Relaxed structures: Sc2YAlAs4

In Sc2YAlAs4 at 5 GPa, every Al atom was replaced by B or Ga. Each began in the structure of Sc2YAlAs4, and the atoms and the lattice relaxed at 5 GPa within its symmetry.

Sc2YAlAs4 (Pmmm), at 5 GPa, relaxed in r2SCAN (VASP):
{"group": "Pmmm", "cell": {"a": 3.818, "b": 5.513, "c": 7.621}, "sites": [["Al", "1h", 0.5, 0.5, 0.5], ["As", "1b", 0.5, 0, 0], ["As", "1d", 0.5, 0, 0.5], ["As", "2r", 0, 0.5, 0.2751], ["Sc", "2q", 0, 0, 0.2535], ["Y", "1f", 0.5, 0.5, 0]]}

Sc2YAlAs4 (Pmmm), at 5 GPa, relaxed in PBE (CP2K):
{"group": "Pmmm", "cell": {"a": 3.828, "b": 5.523, "c": 7.641}, "sites": [["Al", "1h", 0.5, 0.5, 0.5], ["As", "1b", 0.5, 0, 0], ["As", "1d", 0.5, 0, 0.5], ["As", "2r", 0, 0.5, 0.2745], ["Sc", "2q", 0, 0, 0.2526], ["Y", "1f", 0.5, 0.5, 0]]}

Sc2YBAs4 (Pmmm), at 5 GPa, relaxed in r2SCAN (VASP):
{"group": "Pmmm", "cell": {"a": 3.577, "b": 5.567, "c": 7.645}, "sites": [["As", "1b", 0.5, 0, 0], ["As", "1d", 0.5, 0, 0.5], ["As", "2r", 0, 0.5, 0.3014], ["B", "1h", 0.5, 0.5, 0.5], ["Sc", "2q", 0, 0, 0.2553], ["Y", "1f", 0.5, 0.5, 0]]}

Sc2YBAs4 (Pmmm), at 5 GPa, relaxed in PBEsol (Quantum ESPRESSO):
{"group": "Pmmm", "cell": {"a": 3.468, "b": 5.486, "c": 7.696}, "sites": [["As", "1b", 0.5, 0, 0], ["As", "1d", 0.5, 0, 0.5], ["As", "2r", 0, 0.5, 0.3066], ["B", "1h", 0.5, 0.5, 0.5], ["Sc", "2q", 0, 0, 0.253], ["Y", "1f", 0.5, 0.5, 0]]}

Sc2YBAs4 (Pmmm), at 5 GPa, relaxed in PBE (CP2K):
{"group": "Pmmm", "cell": {"a": 3.539, "b": 5.565, "c": 7.735}, "sites": [["As", "1b", 0.5, 0, 0], ["As", "1d", 0.5, 0, 0.5], ["As", "2r", 0, 0.5, 0.3047], ["B", "1h", 0.5, 0.5, 0.5], ["Sc", "2q", 0, 0, 0.254], ["Y", "1f", 0.5, 0.5, 0]]}

Sc2YGaAs4 (Pmmm), at 5 GPa, relaxed in r2SCAN (VASP):
{"group": "Pmmm", "cell": {"a": 3.832, "b": 5.529, "c": 7.675}, "sites": [["As", "1b", 0.5, 0, 0], ["As", "1d", 0.5, 0, 0.5], ["As", "2r", 0, 0.5, 0.2715], ["Ga", "1h", 0.5, 0.5, 0.5], ["Sc", "2q", 0, 0, 0.2531], ["Y", "1f", 0.5, 0.5, 0]]}

Sc2YGaAs4 (Pmmm), at 5 GPa, relaxed in PBEsol (Quantum ESPRESSO):
{"group": "Pmmm", "cell": {"a": 3.785, "b": 5.465, "c": 7.624}, "sites": [["As", "1b", 0.5, 0, 0], ["As", "1d", 0.5, 0, 0.5], ["As", "2r", 0, 0.5, 0.2704], ["Ga", "1h", 0.5, 0.5, 0.5], ["Sc", "2q", 0, 0, 0.2516], ["Y", "1f", 0.5, 0.5, 0]]}

Sc2YGaAs4 (Pmmm), at 5 GPa, relaxed in PBE (CP2K):
{"group": "Pmmm", "cell": {"a": 3.841, "b": 5.533, "c": 7.733}, "sites": [["As", "1b", 0.5, 0, 0], ["As", "1d", 0.5, 0, 0.5], ["As", "2r", 0, 0.5, 0.2691], ["Ga", "1h", 0.5, 0.5, 0.5], ["Sc", "2q", 0, 0, 0.2518], ["Y", "1f", 0.5, 0.5, 0]]}
